Computed properties of YAlS3 (R32)

YAlS3 was derived from YAlO3 (R32; itself made from Al2O3 by substitution) by replacing O by S.

How was it computed?
We optimised the atoms and lattice with plane-wave PBEsol in GPAW, keeping the symmetry. We then ran the hybrid HSE06@PBE (GPAW) on the result. For comparison we relaxed it with the machine-learned potential MACE-MPA-0+D3(BJ).

Computing times, on virtual CPUs of a shared server
Method | k-points | One run
PBEsol (GPAW) | 5×5×5 | 7.1 min on 2 CPUs
LAK (VASP) | 5×5×5 | not given
HSE06@PBE (GPAW) | 3×3×3 | 2.7 min on 4 CPUs
MACE-MPA-0+D3(BJ) | n/a | under 1 s on 1 CPU
One run is the wall time to compute the 10-atom cell from scratch, at fixed geometry with those k-points, plus any analysis of its bands, orbitals and charges, which differs between methods.

The HSE06@PBE k-mesh misses a band edge, which was reached by a step of 0.22 eV along the PBEsol bands. The formation energy's elemental references include the S8 molecule.

Where are the atoms?
data_YAlS3
_symmetry_space_group_name_H-M 'R32'
_symmetry_Int_Tables_number 155
_cell_length_a 6.464
_cell_length_b 6.464
_cell_length_c 17.255
_cell_angle_alpha 90
_cell_angle_beta 90
_cell_angle_gamma 120
loop_
_atom_site_label
_atom_site_fract_x
_atom_site_fract_y
_atom_site_fract_z
S1 0 0.7241 0
S2 0 0.3334 0.5
Al1 0 0 0.0992
Y1 0 0 0.3986

What does the calculation predict?
Property | Method and value
Band gap (eV) | PBEsol gives 1.67, HSE06@PBE gives 2.82
Formation energy (eV/atom) | PBEsol gives −1.524, MACE-MPA-0+D3(BJ) gives −1.596
Volume per atom (Å³) | PBEsol gives 20.81, MACE-MPA-0+D3(BJ) gives 20.57
Bulk modulus (GPa) | MACE-MPA-0+D3(BJ) gives 89
Harmonic-mean electron mass (m_e) | PBEsol gives 0.671

In PBEsol the gap is indirect; the valence edge is mainly S p; the conduction edge is mainly Y d and Al s.

What is known of its stability?
At 0 K, MACE-MPA-0+D3(BJ) finds no imaginary vibration in a supercell of 80 atoms.